TiTeHBr (R3m)

This crystal was modelled from ZrTeHI (R3m) by replacing I by Br, then replacing Zr by Ti.

How was it computed?
Our DFT code relaxed the cell in r2SCAN+D3(BJ), with our DFT code's soft PAW datasets, plane waves to 500 eV, Gaussian smearing of 0.1 eV. A copy was also relaxed with the hybrid HSE06+D3(BJ) (our DFT code) and rVV10 (our DFT code).

Computing times, on virtual CPUs of a shared Intel Xeon server
Method | k-points | One run
r2SCAN+D3(BJ) (our DFT code) | 12×12×12 | 3.9 min on 1 CPU
rVV10 (our DFT code) | 12×12×12 | 99 s on 1 CPU
r2SCAN+D3(BJ)-ATM+SOC (our DFT code) | 12×12×12 | 3.9 min on 2 CPUs
HSE06+D3(BJ) (our DFT code) | 11×11×11 | 1.9 min on 8 CPUs
RPA@r2SCAN (VASP) | n/a | not given
PBEsol+DMFT (w2dynamics) | 12×12×12 | not given
One run is the wall time to compute the 4-atom cell from scratch, at fixed geometry with those k-points, plus any analysis of its bands, orbitals and charges, which differs between methods. The RPA's time for a cell covers about twenty starts of its program, on the primitive cell and several k-meshes, which count as one run. DMFT's k-points and times are for primitive cells, which can have fewer atoms, and one run covers its bands and all the iterations of its loop.

Spin-orbit coupling is left out of the properties listed below, though the crystal holds Te. The formation energy's elemental references include the Br2 molecule. HSE06+D3(BJ) (our DFT code): In tests on layered crystals, this functional made a layer's own lattice about 1% too small, and put the layers about 3% too close.

Where are the atoms?
The crystal is trigonal (R3m). Its primitive cell in POSCAR format:
TiTeHBr
1.0
-3.4837 0 0
1.7418 -3.0169 0
1.7418 1.0056 7.1155
H Ti Te Br
1 1 1 1
Direct
0.3301 0.6651 0.9952
0.992 0.996 0.988
0.8373 0.4186 0.2559
0.4918 0.2459 0.7377

What does the calculation predict?
Property | r2SCAN+D3(BJ) | HSE06+D3(BJ) | rVV10
Band gap (eV) | 1.20 | 1.61 | 0.96
Formation energy (eV/atom) | −0.932 | −0.952 | −0.810
Volume per atom (Å³) | 18.70 | 17.35 | 19.35
Harmonic-mean electron mass (m_e) | 1.002 | 0.802 | 1.017
Harmonic-mean hole mass (m_e) | 0.95 | 0.74 | 1.13
Highest TO phonon at Γ (cm⁻¹) | 940 | 1049 | 877

In r2SCAN+D3(BJ) the gap is indirect; the valence edge is mainly Ti d and Te p; the conduction edge is mainly Ti d. Dynamical mean-field theory (PBEsol+DMFT in w2dynamics; U = 4.6 eV and J = 0.57 eV on Ti d; a static U of 3 eV on Br p and 2 eV on Te p) describes the paramagnet at 600 K. Such results depend on U and J, and a gap is typically 0.6 eV off. The paramagnet is an insulator, whose states are 52% Ti d just below the gap and 84% just above. It has a gap of about 0.9 eV and no large unscreened d moment.

What is known of its stability?
At 0 K, r2SCAN+D3(BJ) finds no imaginary vibration at the zone centre. The RPA's numerical error is about 5 meV per atom in a crystal with a clear gap and 15 in one without, or at times three times that, so it doesn't resolve smaller differences. In RPA@r2SCAN (VASP), at the r2SCAN+D3(BJ) geometry, this crystal's formation energy from the elements is −0.842 eV/atom.